CrMoN2 (Cc)

The starting structure is that of MoN (P6_3mc), with half of the Mo replaced by Cr in one ordered arrangement.

Method
We optimised the atoms and lattice with plane-wave PBE in VASP, keeping the symmetry. We then ran r2SCAN (VASP) on the result. For comparison we relaxed it with the machine-learned potential SevenNet-l3i5.

Computing times, on virtual CPUs of a shared server
Method | k-points | One run
PBE (VASP) | 6×6×6 | 1.7 min on 12 CPUs
r2SCAN (VASP) | 6×6×6 | 4.2 min on 8 CPUs
SevenNet-l3i5 | n/a | 1.3 s on 1 CPU
One run is the wall time to compute the 16-atom cell from scratch, at fixed geometry with those k-points, plus any analysis of its bands, orbitals and charges, which differs between methods.

The density of states is a broadened average over interpolated bands, and can be 20% or more from the value at the Fermi level itself. The properties listed below are for a state without spin. A further run found that under PBE a magnetic state lies lower, so the missing moment comes from the set-up and isn't that functional's prediction.

Structure
The crystal is monoclinic (Cc). Its primitive cell in POSCAR format:
CrMoN2
1.0
2.7985 -4.8889 0.0011
2.7985 4.8889 0.0011
0.0024 0 5.4042
N Cr Mo
8 4 4
Direct
0.6771 0.8397 0.2566
0.8341 0.163 0.7585
0.8397 0.6771 0.7566
0.1557 0.3245 0.2427
0.163 0.8341 0.2585
0.3245 0.1557 0.7427
0.3314 0.6693 0.777
0.6693 0.3314 0.277
0.5002 0.9743 0.5068
0.9743 0.5002 0.0068
0.9904 0.0162 0.5171
0.0162 0.9904 0.0171
0.0218 0.5062 0.5074
0.5095 0.4865 0.007
0.5062 0.0218 0.0074
0.4865 0.5095 0.507

Properties
Property | PBE | SevenNet-l3i5 | r2SCAN
Formation energy (eV/atom) | −0.439 | −0.475 | n/a
Volume per atom (Å³) | 9.24 | 9.21 | n/a
Bulk modulus (GPa) | n/a | 312 | n/a
Density of states within 0.4 eV of E_F (states/eV per atom) | 0.53 | n/a | 0.47

It has no band gap in PBE, and the states at the Fermi level are mainly Cr d and Mo d. Local-orbital LDA in the program CP2K disagrees on the formation energy, giving −0.882 eV/atom.

Stability
At 0 K, SevenNet-l3i5 finds no imaginary vibration in a supercell of 32 atoms. In PBE another ordering, of space group P-3m1, lies 4 meV/atom lower than this state with no moment.